Relaxed structures: Cd5ZnS6

In Cd5ZnS6, one S atom in 18 (site 3 of 6) was replaced by P or Se. All runs used one cell of 36 atoms, in which the atoms and the lattice relaxed.

P substituting for S (site 3 of 6) in Cd5ZnS6 (P3m1), 1 in 18, relaxed in r2SCAN:
{"group": "P31m", "cell": {"a": 7.078, "c": 20.275}, "sites": [["Cd", "1a", 0, 0, 0.1723], ["Cd", "1a", 0, 0, 0.8297], ["Cd", "2b", "1/3", "2/3", 0.1706], ["Cd", "2b", "1/3", "2/3", 0.8322], ["Cd", "3c", 0, 0.665, 0.3414], ["Cd", "3c", 0, 0.6682, 0.0013], ["Cd", "3c", 0, 0.673, 0.6608], ["P", "1a", 0, 0, 0.6143], ["S", "1a", 0, 0, 0.2973], ["S", "1a", 0, 0, 0.9552], ["S", "2b", "1/3", "2/3", 0.2957], ["S", "2b", "1/3", "2/3", 0.6163], ["S", "2b", "1/3", "2/3", 0.957], ["S", "3c", 0, 0.6629, 0.4668], ["S", "3c", 0, 0.6643, 0.7865], ["S", "3c", 0, 0.6677, 0.1263], ["Zn", "1a", 0, 0, 0.5007], ["Zn", "2b", "1/3", "2/3", 0.4998]]}

P substituting for S (site 3 of 6) in Cd5ZnS6 (P3m1), 1 in 18, relaxed in PBEsol:
{"group": "P31m", "cell": {"a": 7.013, "c": 20.097}, "sites": [["Cd", "1a", 0, 0, 0.1703], ["Cd", "1a", 0, 0, 0.8277], ["Cd", "2b", "1/3", "2/3", 0.1678], ["Cd", "2b", "1/3", "2/3", 0.8294], ["Cd", "3c", 0, 0.665, 0.6586], ["Cd", "3c", 0, 0.6682, 0.9987], ["Cd", "3c", 0, 0.6729, 0.339], ["P", "1a", 0, 0, 0.3856], ["S", "1a", 0, 0, 0.0448], ["S", "1a", 0, 0, 0.7028], ["S", "2b", "1/3", "2/3", 0.0429], ["S", "2b", "1/3", "2/3", 0.3834], ["S", "2b", "1/3", "2/3", 0.7044], ["S", "3c", 0, 0.6633, 0.5333], ["S", "3c", 0, 0.6643, 0.2135], ["S", "3c", 0, 0.6677, 0.8737], ["Zn", "1a", 0, 0, 0.4998], ["Zn", "2b", "1/3", "2/3", 0.5003]]}

Se substituting for S (site 3 of 6) in Cd5ZnS6 (P3m1), 1 in 18, relaxed in r2SCAN:
{"group": "P31m", "cell": {"a": 7.109, "c": 20.225}, "sites": [["Cd", "1a", 0, 0, 0.1707], ["Cd", "1a", 0, 0, 0.8284], ["Cd", "2b", "1/3", "2/3", 0.1673], ["Cd", "2b", "1/3", "2/3", 0.8298], ["Cd", "3c", 0, 0.3314, 0.9989], ["Cd", "3c", 0, 0.3346, 0.6595], ["Cd", "3c", 0, 0.3447, 0.338], ["S", "1a", 0, 0, 0.0445], ["S", "1a", 0, 0, 0.7029], ["S", "2b", "1/3", "2/3", 0.0421], ["S", "2b", "1/3", "2/3", 0.3851], ["S", "2b", "1/3", "2/3", 0.7041], ["S", "3c", 0, 0.3324, 0.8733], ["S", "3c", 0, 0.3346, 0.5335], ["S", "3c", 0, 0.3359, 0.2125], ["Se", "1a", 0, 0, 0.383], ["Zn", "1a", 0, 0, 0.5037], ["Zn", "2b", "1/3", "2/3", 0.5007]]}

Se substituting for S (site 3 of 6) in Cd5ZnS6 (P3m1), 1 in 18, relaxed in PBEsol:
{"group": "P31m", "cell": {"a": 7.046, "c": 20.05}, "sites": [["Cd", "1a", 0, 0, 0.1706], ["Cd", "1a", 0, 0, 0.8284], ["Cd", "2b", "1/3", "2/3", 0.1672], ["Cd", "2b", "1/3", "2/3", 0.8298], ["Cd", "3c", 0, 0.3314, 0.9988], ["Cd", "3c", 0, 0.3346, 0.6596], ["Cd", "3c", 0, 0.3449, 0.3377], ["S", "1a", 0, 0, 0.0445], ["S", "1a", 0, 0, 0.703], ["S", "2b", "1/3", "2/3", 0.042], ["S", "2b", "1/3", "2/3", 0.3849], ["S", "2b", "1/3", "2/3", 0.7043], ["S", "3c", 0, 0.3324, 0.8733], ["S", "3c", 0, 0.3347, 0.5336], ["S", "3c", 0, 0.3359, 0.2123], ["Se", "1a", 0, 0, 0.383], ["Zn", "1a", 0, 0, 0.5042], ["Zn", "2b", "1/3", "2/3", 0.5011]]}
